RhAlCu4 (P4/mmm)

RhAlCu4 was modelled from RhPtCu4 (P4/mmm) by replacing Pt by Al.

Structure relaxed by r2SCAN in a DFT program. Relaxed separately: the hybrid HSE06.

Computing times, on virtual CPUs of a shared Intel Xeon server
Method | k-points | One run
r2SCAN | 14×14×4 | 93 s on 1 CPU
r2SCAN+SOC | 14×14×4 | 2.2 min on 2 CPUs
HISS | 11×11×3 | 56 s on 4 CPUs
HSE06 | 11×11×3 | 78 s on 4 CPUs
PBEsol+DMFT (w2dynamics) | 16×16×6 | not given
One run is the wall time to compute the 6-atom cell from scratch, at fixed geometry with those k-points, plus any analysis of its bands, orbitals and charges, which differs between methods. DMFT's k-points and times are for primitive cells, which can have fewer atoms, and one run covers its bands and all the iterations of its loop.

The cell's proportions changed by 35% as it relaxed. A machine-learned potential finds that this structure, once disturbed, distorts and gains at least 16 meV per atom. The plasma energy is the unscreened one, from the bands' slopes on the Fermi surface, which was sampled on a fine grid of its own, and not on the k-mesh. It is not the plasmon's energy, which is shifted by transitions between bands. Among metals that have been measured, Drude fits to optical data mostly come within 10% of such values for simple and noble metals. They are up to about 40% lower for transition metals and their compounds, and lower still for strongly correlated ones. The mean over directions is a root mean square. The product ρλ of resistivity and mean free path follows from the Fermi surface alone, which was sampled on a fine grid of its own, and not on the k-mesh. It assumes one mean free path λ for all electrons, and gives neither ρ nor λ by itself. The smaller it is, the less resistivity a thin film's or wire's surfaces add. As a guide to real films it is rough: among metals that have been measured, fits to resistivity against thickness match it for some, and are larger for most, at times tenfold. The mean over directions is a harmonic one. HSE06 tends to make a metal's bands too wide and its moments too large, so a GGA is often nearer to measurement.

The crystal is tetragonal (P4/mmm). Its primitive cell in extended XYZ format, in Å:
6
Lattice="2.9741 0 0 0 2.9741 0 0 0 8.3042" pbc="T T T"
Cu 0 0 2.759
Cu 0 0 5.545
Cu 1.487 1.487 1.467
Cu 1.487 1.487 6.837
Rh 0 0 0
Al 1.487 1.487 4.152

Property | r2SCAN | HSE06
Formation energy (eV/atom) | −0.083 | −0.075
Volume per atom (Å³) | 12.24 | 12.54
Drude plasma energy (mean over directions), in eV | 5.37 | n/a
Resistivity times mean free path, ρλ (mean over directions), in 10⁻¹⁶ Ω m² | 10.43 | n/a

It has no band gap in r2SCAN, and the states at the Fermi level are mainly Rh d and Cu d. It has none in HISS or HSE06 either. Dynamical mean-field theory (PBEsol+DMFT in w2dynamics; U = 4.5 eV and J = 0.67 eV on Rh d) describes the paramagnet at 600 K. Such results depend on U and J. The paramagnet is a Fermi liquid. It has a mass enhancement of 1.1 and no large unscreened d moment.

At 0 K, PBEsol in a DFT program finds no imaginary vibration at the zone centre, though the machine-learned potential PET-OMAD-S finds almost no stiffness against one strain.